Relaxed structures: Sr6Zn5Al

Films of Sr6Zn5Al were cut with (010) or (100) faces. Each has the bulk's composition, and bare surfaces. Indices refer to the conventional cell of the ordered crystal (Cmmm). On the cubic axes of the simpler crystal in which Al and Zn aren't told apart, (010) is of the type {110} and (100) is of the type {110}. The in-plane lattice was held at the bulk's, and all atoms relaxed.

Sr6Zn5Al (Cmmm), relaxed in r2SCAN+D3(BJ)-ATM:
{"group": "Cmmm", "cell": {"a": 5.448, "b": 16.394, "c": 7.815}, "sites": [["Al", "2c", 0, 0.5, 0.5], ["Sr", "4k", 0, 0, 0.2446], ["Sr", "8n", 0, 0.3321, 0.2489], ["Zn", "2b", 0, 0.5, 0], ["Zn", "4i", 0, 0.1679, 0], ["Zn", "4j", 0, 0.158, 0.5]]}

The (010) surface of Sr6Zn5Al (Cmmm), 16.2 Å film, relaxed in r2SCAN:
24
Lattice="7.8701 0 0 0 5.4851 0 0 0 26.5569" pbc="T T F"
Sr 1.965 0 6.31
Sr 5.905 0 6.31
Zn 0 2.743 6.713
Zn 3.935 2.743 6.747
Zn 0 0 8.92
Al 3.935 0 8.976
Sr 1.938 2.743 9.221
Sr 5.932 2.743 9.221
Sr 1.969 0 11.882
Sr 5.901 0 11.882
Zn 3.935 2.743 11.915
Zn 0 2.743 12.007
Zn 0 0 14.55
Zn 3.935 0 14.642
Sr 1.969 2.743 14.675
Sr 5.901 2.743 14.675
Sr 1.938 0 17.336
Sr 5.932 0 17.336
Zn 0 2.743 17.637
Al 3.935 2.743 17.581
Zn 0 0 19.844
Zn 3.935 0 19.81
Sr 1.965 2.743 20.247
Sr 5.905 2.743 20.247

The (010) surface of Sr6Zn5Al (Cmmm), 16.2 Å film, relaxed in PBEsol:
24
Lattice="7.7674 0 0 0 5.3935 0 0 0 26.5569" pbc="T T F"
Sr 1.94 0 6.407
Sr 5.827 0 6.407
Zn 0 2.697 6.836
Zn 3.884 2.697 6.888
Zn 0 0 8.982
Al 3.884 0 9.047
Sr 1.908 2.697 9.301
Sr 5.86 2.697 9.301
Sr 1.945 0 11.906
Sr 5.822 0 11.906
Zn 3.884 2.697 11.929
Zn 0 2.697 12.034
Zn 0 0 14.523
Zn 3.884 0 14.628
Sr 1.945 2.697 14.651
Sr 5.822 2.697 14.651
Sr 1.908 0 17.256
Sr 5.86 0 17.256
Al 3.884 2.697 17.51
Zn 0 2.697 17.575
Zn 0 0 19.721
Zn 3.884 0 19.669
Sr 1.94 2.697 20.15
Sr 5.827 2.697 20.15

The (010) surface of Sr6Zn5Al (Cmmm), 16.2 Å film, relaxed in r2SCAN+D3(BJ)-ATM:
24
Lattice="7.8156 0 0 0 5.4479 0 0 0 26.5569" pbc="T T F"
Sr 1.951 0 6.322
Sr 5.865 0 6.322
Zn 0 2.724 6.751
Zn 3.908 2.724 6.791
Zn 0 0 8.929
Al 3.908 0 8.98
Sr 1.923 2.724 9.251
Sr 5.893 2.724 9.251
Sr 1.957 0 11.885
Sr 5.859 0 11.885
Zn 3.908 2.724 11.938
Zn 0 2.724 12.024
Zn 0 0 14.533
Zn 3.908 0 14.619
Sr 1.957 2.724 14.672
Sr 5.859 2.724 14.672
Sr 1.923 0 17.306
Sr 5.893 0 17.306
Zn 0 2.724 17.628
Al 3.908 2.724 17.577
Zn 0 0 19.806
Zn 3.908 0 19.766
Sr 1.951 2.724 20.235
Sr 5.865 2.724 20.235

The (100) surface of Sr6Zn5Al (Cmmm), 8.1 Å film, relaxed in r2SCAN:
36
Lattice="7.8701 0 0 0 16.5053 0 0 0 18.3935" pbc="T T F"
Sr 1.979 2.753 6.42
Sr 5.891 2.753 6.42
Sr 1.979 13.752 6.42
Sr 5.891 13.752 6.42
Al 3.935 0 6.482
Sr 1.946 8.253 6.459
Sr 5.924 8.253 6.459
Zn 0 0 6.695
Zn 0 5.489 6.674
Zn 3.935 5.573 6.708
Zn 3.935 10.932 6.708
Zn 0 11.017 6.674
Sr 1.973 0 9.197
Sr 5.897 0 9.197
Zn 3.935 2.647 9.197
Zn 0 2.744 9.197
Sr 1.945 5.474 9.197
Sr 5.925 5.474 9.197
Zn 0 8.253 9.197
Al 3.935 8.253 9.197
Sr 1.945 11.031 9.197
Sr 5.925 11.031 9.197
Zn 0 13.761 9.197
Zn 3.935 13.858 9.197
Zn 0 0 11.699
Zn 0 5.489 11.719
Zn 3.935 5.573 11.686
Zn 3.935 10.932 11.686
Zn 0 11.017 11.719
Al 3.935 0 11.912
Sr 1.946 8.253 11.934
Sr 5.924 8.253 11.934
Sr 1.979 2.753 11.973
Sr 5.891 2.753 11.973
Sr 1.979 13.752 11.973
Sr 5.891 13.752 11.973

The (100) surface of Sr6Zn5Al (Cmmm), 8.1 Å film, relaxed in PBEsol:
36
Lattice="7.7674 0 0 0 16.2167 0 0 0 18.3935" pbc="T T F"
Sr 1.953 2.707 6.448
Sr 5.814 2.707 6.448
Sr 1.953 13.51 6.448
Sr 5.814 13.51 6.448
Sr 1.921 8.108 6.488
Sr 5.847 8.108 6.488
Al 3.884 0 6.554
Zn 0 0 6.724
Zn 0 5.388 6.709
Zn 3.884 5.485 6.749
Zn 3.884 10.732 6.749
Zn 0 10.829 6.709
Sr 1.939 0 9.197
Sr 5.829 0 9.197
Zn 3.884 2.586 9.197
Zn 0 2.7 9.197
Sr 1.918 5.378 9.197
Sr 5.849 5.378 9.197
Zn 0 8.108 9.197
Al 3.884 8.108 9.197
Sr 1.918 10.839 9.197
Sr 5.849 10.839 9.197
Zn 0 13.517 9.197
Zn 3.884 13.631 9.197
Zn 3.884 5.485 11.644
Zn 3.884 10.732 11.644
Zn 0 0 11.67
Zn 0 5.388 11.684
Zn 0 10.829 11.684
Al 3.884 0 11.839
Sr 1.953 2.707 11.946
Sr 5.814 2.707 11.946
Sr 1.921 8.108 11.906
Sr 5.847 8.108 11.906
Sr 1.953 13.51 11.946
Sr 5.814 13.51 11.946

The (100) surface of Sr6Zn5Al (Cmmm), 8.1 Å film, relaxed in r2SCAN+D3(BJ)-ATM:
36
Lattice="7.8156 0 0 0 16.393 0 0 0 18.3935" pbc="T T F"
Sr 1.964 2.742 6.418
Sr 5.851 2.742 6.418
Sr 1.964 13.651 6.418
Sr 5.851 13.651 6.418
Al 3.908 0 6.484
Sr 1.933 8.197 6.453
Sr 5.883 8.197 6.453
Zn 0 0 6.702
Zn 0 5.456 6.684
Zn 3.908 5.538 6.721
Zn 0 10.937 6.684
Zn 3.908 10.855 6.721
Sr 1.959 0 9.197
Sr 5.857 0 9.197
Zn 3.908 2.642 9.197
Zn 0 2.726 9.197
Sr 1.93 5.437 9.197
Sr 5.885 5.437 9.197
Zn 0 8.197 9.197
Al 3.908 8.197 9.197
Sr 1.93 10.956 9.197
Sr 5.885 10.956 9.197
Zn 0 13.667 9.197
Zn 3.908 13.751 9.197
Zn 0 0 11.692
Zn 0 5.456 11.709
Zn 3.908 5.538 11.672
Zn 0 10.937 11.709
Zn 3.908 10.855 11.672
Al 3.908 0 11.91
Sr 1.933 8.197 11.941
Sr 5.883 8.197 11.941
Sr 1.964 2.742 11.975
Sr 5.851 2.742 11.975
Sr 1.964 13.651 11.975
Sr 5.851 13.651 11.975
